Relaxed structures: Na3Bi

In Na3Bi, every Bi atom was replaced by P, As or Sb. Each began in the structure of Na3Bi, and the atoms and the lattice relaxed within its symmetry.

Na3Sb (P63/mmc), held on the lattice of Na3Bi, relaxed in PBEsol (VASP):
{"group": "P6_3/mmc", "cell": {"a": 5.407, "c": 9.622}, "sites": [["Na", "2b", 0, 0, 0.25], ["Na", "4f", "1/3", "2/3", 0.5821], ["Sb", "2c", "1/3", "2/3", 0.25]]}
